Crystal record: CdMg3Te4 (Pm)

CdMg3Te4 was built from CdZn3Te4 (Pm; itself made from ZnTe by substitution) by replacing Zn by Mg.

We optimised the atoms and lattice with plane-wave PBEsol in our DFT code, keeping the symmetry. We then ran the hybrid HSE06 (VASP) on the result. For comparison we relaxed it with the machine-learned potential PET-OMAD-S.

Computing times, on virtual CPUs of a shared Intel Xeon (Granite Rapids) server
Method | k-points | One run
PBEsol (our DFT code) | 4×6×3 | 1.7 min on 1 CPU
r2SCAN+D3(BJ) (our DFT code) | 4×6×3 | 76 s on 1 CPU
HSE06 (VASP) | 2×3×2 | not given
PET-OMAD-S | n/a | under 1 s on 1 CPU
One run is the wall time to compute the 8-atom cell from scratch, at fixed geometry with those k-points, plus any analysis of its bands, orbitals and charges, which differs between methods.

Spin-orbit coupling is left out of the properties listed below, though the crystal holds Te.

data_CdMg3Te4
_symmetry_space_group_name_H-M 'Pm'
_symmetry_Int_Tables_number 6
_cell_length_a 7.442
_cell_length_b 4.57
_cell_length_c 7.898
_cell_angle_alpha 90
_cell_angle_beta 90.01
_cell_angle_gamma 90
loop_
_atom_site_label
_atom_site_fract_x
_atom_site_fract_y
_atom_site_fract_z
Mg1 0.0006 0 0.8324
Mg2 0.4989 0.5 0.6674
Mg3 0.4978 0 0.1662
Cd1 0.0007 0.5 0.3339
Te1 0.3754 0 0.8328
Te2 0.8743 0.5 0.6694
Te3 0.3788 0.5 0.3335
Te4 0.8734 0 0.1645

Band gap (eV): PBEsol gives 1.79, HSE06 gives 2.72
Formation energy (eV/atom): PBEsol gives −0.713, PET-OMAD-S gives −0.713
Volume per atom (Å³): PBEsol gives 33.58, PET-OMAD-S gives 33.57
Mean static permittivity: PBEsol gives 8.7
Bulk modulus (GPa): PBEsol gives 37, PET-OMAD-S gives 37
Harmonic-mean electron mass (m_e): PBEsol gives 0.150

In PBEsol the gap is direct; the valence edge is mainly Te p; the conduction edge is mainly Cd s and Te s.

At 0 K, PBEsol finds no imaginary vibration at the zone centre.